Relaxed structures: InN

In InN, one N atom in 18 was replaced by C, O or As. All runs used one cell of 36 atoms, in which the atoms and the lattice relaxed.

C substituting for N in InN (P63mc), 1 in 18, spin-polarized, relaxed in r2SCAN (VASP):
{"group": "R3m", "cell": {"a": 10.652, "c": 17.276}, "sites": [["C", "3a", 0, 0, 0.0699], ["In", "3a", 0, 0, 0.2777], ["In", "3a", 0, 0, 0.6112], ["In", "3a", 0, 0, 0.9442], ["In", "9b", 0.1106, 0.5553, 0.4437], ["In", "9b", 0.1109, 0.2218, 0.4451], ["In", "9b", 0.111, 0.5555, 0.7794], ["In", "18c", 0.0005, 0.3325, 0.9449], ["N", "3a", 0, 0, 0.4043], ["N", "3a", 0, 0, 0.7369], ["N", "9b", 0.1096, 0.5548, 0.9056], ["N", "9b", 0.1102, 0.5551, 0.5688], ["N", "9b", 0.1108, 0.5554, 0.2377], ["N", "18c", 0.0004, 0.3325, 0.4042]]}

O substituting for N in InN (P63mc), 1 in 18, relaxed in r2SCAN (VASP):
{"group": "R3m", "cell": {"a": 10.67, "c": 17.237}, "sites": [["In", "3a", 0, 0, 0.2784], ["In", "3a", 0, 0, 0.6115], ["In", "3a", 0, 0, 0.9407], ["In", "9b", 0.1044, 0.5522, 0.7789], ["In", "9b", 0.1109, 0.2219, 0.7783], ["In", "9b", 0.1111, 0.2221, 0.4447], ["In", "18c", 0, 0.3327, 0.6112], ["N", "3a", 0, 0, 0.4042], ["N", "3a", 0, 0, 0.7381], ["N", "9b", 0.1106, 0.2213, 0.2371], ["N", "9b", 0.111, 0.222, 0.5707], ["N", "9b", 0.111, 0.5555, 0.572], ["N", "18c", 0.001, 0.3335, 0.7374], ["O", "3a", 0, 0, 0.0708]]}

O substituting for N in InN (P63mc), 1 in 18, relaxed in PBEsol (Quantum ESPRESSO):
{"group": "R3m", "cell": {"a": 10.61, "c": 17.151}, "sites": [["In", "3a", 0, 0, 0.2784], ["In", "3a", 0, 0, 0.6116], ["In", "3a", 0, 0, 0.9408], ["In", "9b", 0.1044, 0.5522, 0.7789], ["In", "9b", 0.1109, 0.2218, 0.7784], ["In", "9b", 0.1111, 0.2221, 0.4447], ["In", "18c", 0, 0.3327, 0.6112], ["N", "3a", 0, 0, 0.4041], ["N", "3a", 0, 0, 0.7381], ["N", "9b", 0.1107, 0.2213, 0.2371], ["N", "9b", 0.1109, 0.5555, 0.572], ["N", "9b", 0.111, 0.2219, 0.5707], ["N", "18c", 0.0009, 0.3334, 0.7373], ["O", "3a", 0, 0, 0.0708]]}

As substituting for N in InN (P63mc), 1 in 18, relaxed in r2SCAN (VASP):
{"group": "R3m", "cell": {"a": 10.762, "c": 17.427}, "sites": [["As", "3a", 0, 0, 0.0662], ["In", "3a", 0, 0, 0.2775], ["In", "3a", 0, 0, 0.6125], ["In", "3a", 0, 0, 0.9217], ["In", "9b", 0.0848, 0.5424, 0.7859], ["In", "9b", 0.1062, 0.5531, 0.4406], ["In", "9b", 0.1107, 0.2214, 0.4457], ["In", "18c", 0.0007, 0.3309, 0.9461], ["N", "3a", 0, 0, 0.4048], ["N", "3a", 0, 0, 0.739], ["N", "9b", 0.1048, 0.5524, 0.5649], ["N", "9b", 0.1072, 0.5536, 0.9094], ["N", "9b", 0.1105, 0.5553, 0.2391], ["N", "18c", 0.0022, 0.3389, 0.0709]]}

As substituting for N in InN (P63mc), 1 in 18, relaxed in PBEsol (Quantum ESPRESSO):
{"group": "R3m", "cell": {"a": 10.701, "c": 17.347}, "sites": [["As", "3a", 0, 0, 0.3989], ["In", "3a", 0, 0, 0.2541], ["In", "3a", 0, 0, 0.6108], ["In", "3a", 0, 0, 0.9459], ["In", "9b", 0.0844, 0.5422, 0.1196], ["In", "9b", 0.1058, 0.5529, 0.7738], ["In", "9b", 0.1106, 0.2213, 0.7792], ["In", "18c", 0.0007, 0.3308, 0.2796], ["N", "3a", 0, 0, 0.0724], ["N", "3a", 0, 0, 0.738], ["N", "9b", 0.1045, 0.5523, 0.898], ["N", "9b", 0.1071, 0.5536, 0.2429], ["N", "9b", 0.1105, 0.5553, 0.5724], ["N", "18c", 0.0023, 0.339, 0.4042]]}
